Relaxed structures: LiY2RuO6

Hydrostatic pressure was applied to LiY2RuO6. The atoms and the lattice relaxed at each pressure.

LiY2RuO6 (C2/m), spin-polarized, relaxed in HSE06 (VASP):
{"group": "C2/m", "cell": {"a": 9.559, "b": 5.344, "c": 5.364, "beta": 123.78}, "sites": [["Li", "2a", 0, 0, 0], ["O", "4i", 0.2284, 0.5, 0.8502], ["O", "8j", 0.0698, 0.253, 0.3272], ["Ru", "2d", 0, 0.5, 0.5], ["Y", "4i", 0.2494, 0.5, 0.28]]}

LiY2RuO6 (C2/m), spin-polarized, relaxed in r2SCAN (VASP):
{"group": "C2/m", "cell": {"a": 9.547, "b": 5.343, "c": 5.396, "beta": 124.35}, "sites": [["Li", "2a", 0, 0, 0], ["O", "4i", 0.2336, 0.5, 0.852], ["O", "8j", 0.0677, 0.2518, 0.3235], ["Ru", "2d", 0, 0.5, 0.5], ["Y", "4i", 0.2488, 0.5, 0.2763]]}

LiY2RuO6 (C2/m), at 5 GPa, spin-polarized, relaxed in HSE06 (VASP):
{"group": "C2/m", "cell": {"a": 9.392, "b": 5.266, "c": 5.342, "beta": 124.56}, "sites": [["Li", "2a", 0, 0, 0], ["O", "4i", 0.2357, 0.5, 0.6198], ["O", "8j", 0.0658, 0.2516, 0.8103], ["Ru", "2d", 0, 0.5, 0.5], ["Y", "4i", 0.2482, 0.5, 0.2226]]}

LiY2RuO6 (C2/m), at 5 GPa, spin-polarized, relaxed in PBEsol (VASP):
{"group": "C2/m", "cell": {"a": 9.317, "b": 5.231, "c": 5.351, "beta": 124.79}, "sites": [["Li", "2a", 0, 0, 0], ["O", "4i", 0.2401, 0.5, 0.6261], ["O", "8j", 0.0649, 0.2499, 0.8116], ["Ru", "2d", 0, 0.5, 0.5], ["Y", "4i", 0.2475, 0.5, 0.2239]]}

LiY2RuO6 (C2/m), at 5 GPa, spin-polarized, relaxed in r2SCAN (VASP):
{"group": "C2/m", "cell": {"a": 9.363, "b": 5.267, "c": 5.371, "beta": 124.68}, "sites": [["Li", "2a", 0, 0, 0], ["O", "4i", 0.2395, 0.5, 0.626], ["O", "8j", 0.0642, 0.2505, 0.8103], ["Ru", "2d", 0, 0.5, 0.5], ["Y", "4i", 0.2476, 0.5, 0.2244]]}

LiY2RuO6 (C2/m), at 10 GPa, spin-polarized, relaxed in HSE06 (VASP):
{"group": "C2/m", "cell": {"a": 9.234, "b": 5.202, "c": 5.32, "beta": 124.75}, "sites": [["Li", "2a", 0, 0, 0], ["O", "4i", 0.2404, 0.5, 0.6285], ["O", "8j", 0.063, 0.2505, 0.809], ["Ru", "2d", 0, 0.5, 0.5], ["Y", "4i", 0.2471, 0.5, 0.2252]]}

LiY2RuO6 (C2/m), at 10 GPa, spin-polarized, relaxed in PBEsol (VASP):
{"group": "C2/m", "cell": {"a": 9.171, "b": 5.166, "c": 5.328, "beta": 124.94}, "sites": [["Li", "2a", 0, 0, 0], ["O", "4i", 0.2443, 0.5, 0.6336], ["O", "8j", 0.0624, 0.2489, 0.8106], ["Ru", "2d", 0, 0.5, 0.5], ["Y", "4i", 0.2465, 0.5, 0.2262]]}

LiY2RuO6 (C2/m), at 10 GPa, spin-polarized, relaxed in r2SCAN (VASP):
{"group": "C2/m", "cell": {"a": 9.217, "b": 5.203, "c": 5.346, "beta": 124.83}, "sites": [["Li", "2a", 0, 0, 0], ["O", "4i", 0.2436, 0.5, 0.6336], ["O", "8j", 0.0616, 0.2494, 0.8093], ["Ru", "2d", 0, 0.5, 0.5], ["Y", "4i", 0.2465, 0.5, 0.2266]]}

LiY2RuO6 (C2/m), at 20 GPa, spin-polarized, relaxed in HSE06 (VASP):
{"group": "C2/m", "cell": {"a": 9.015, "b": 5.099, "c": 5.277, "beta": 125.01}, "sites": [["Li", "2a", 0, 0, 0], ["O", "4i", 0.2464, 0.5, 0.6395], ["O", "8j", 0.0593, 0.2488, 0.8077], ["Ru", "2d", 0, 0.5, 0.5], ["Y", "4i", 0.2456, 0.5, 0.2285]]}

LiY2RuO6 (C2/m), at 20 GPa, spin-polarized, relaxed in PBEsol (VASP):
{"group": "C2/m", "cell": {"a": 8.96, "b": 5.063, "c": 5.287, "beta": 125.17}, "sites": [["Li", "2a", 0, 0, 0], ["O", "4i", 0.2497, 0.5, 0.6433], ["O", "8j", 0.0589, 0.2473, 0.8095], ["Ru", "2d", 0, 0.5, 0.5], ["Y", "4i", 0.245, 0.5, 0.2294]]}

LiY2RuO6 (C2/m), at 20 GPa, spin-polarized, relaxed in r2SCAN (VASP):
{"group": "C2/m", "cell": {"a": 9.017, "b": 5.106, "c": 5.302, "beta": 125.08}, "sites": [["Li", "2a", 0, 0, 0], ["O", "4i", 0.2487, 0.5, 0.6428], ["O", "8j", 0.0584, 0.2479, 0.8083], ["Ru", "2d", 0, 0.5, 0.5], ["Y", "4i", 0.2453, 0.5, 0.2297]]}
